Cs3RbOBr2 (Immm)

This crystal was built from Rb4OBr2 (I4/mmm) by replacing 75% of the Rb by Cs in an ordered pattern.

Method
The geometry is from HSE06 (VASP, 520 eV cutoff) under symmetry constraints. Single-point runs followed with TPSS (VASP). Values from r2SCAN (VASP) and the machine-learned potential MACE-MPA-0 follow a separate relaxation.

Computing times, on virtual CPUs of a shared Intel Xeon server
Method | k-points | One run
HSE06 (VASP) | 3×3×3 | 4.7 min on 8 CPUs
r2SCAN (VASP) | 5×5×5 | 4 min on 2 CPUs
TPSS (VASP) | 5×5×5 | 7.7 min on 1 CPU
PBE0-1/3 (VASP) | 3×3×3 | 2.3 min on 8 CPUs
MACE-MPA-0 | n/a | under 1 s on 1 CPU
One run is the wall time to compute the 7-atom cell from scratch, at fixed geometry with those k-points, plus any analysis of its bands, orbitals and charges, which differs between methods. Semilocal runs correct the energies, forces and stresses of HSE06 (VASP) for a coarse k-mesh, and a single run's time leaves them out.

The formation energy's elemental references include the Br2 molecule. The HSE06 k-mesh is coarse, which can put its gap about 0.05 eV off.

Structure
The crystal is orthorhombic (Immm). Its primitive cell in fractional coordinates:
a, b, c = 5.786, 5.583, 9.962 Å; α, β, γ = 106.27°, 73.12°, 90°
O 0 0 0
Br 0.3622 0.6378 0.2756
Br 0.6378 0.3622 0.7244
Cs 0.5 0 0
Cs 0.1527 0.8473 0.6946
Cs 0.8473 0.1527 0.3054
Rb 0 0.5 0

Rb has 4 Br at 3.83 and 2 O at 2.79 Å.

Stability
At 0 K, MACE-MPA-0 finds almost no stiffness against one strain. Its HSE06 energy of mixing from Rb4OBr2 and Cs4OBr2 in the I4/mmm structure is −10 meV/atom.

Properties
Property | Method and value
Band gap (eV) | HSE06 gives 1.75, r2SCAN gives 0.93, TPSS gives 1.06
Formation energy (eV/atom) | HSE06 gives −1.525, r2SCAN gives −1.695, MACE-MPA-0 gives −1.551
Volume per atom (Å³) | HSE06 gives 42.06, r2SCAN gives 41.40, MACE-MPA-0 gives 42.40
Harmonic-mean electron mass (m_e) | r2SCAN gives 0.407

In HSE06 the gap is direct; the valence edge is mainly O p; the conduction edge is mainly Cs s and Br s. PBE0-1/3 typically makes a semiconductor's gap 1.1 eV too wide. The hybrid PBE0-1/3 in the program VASP disagrees on the band gap, giving 3.08 eV.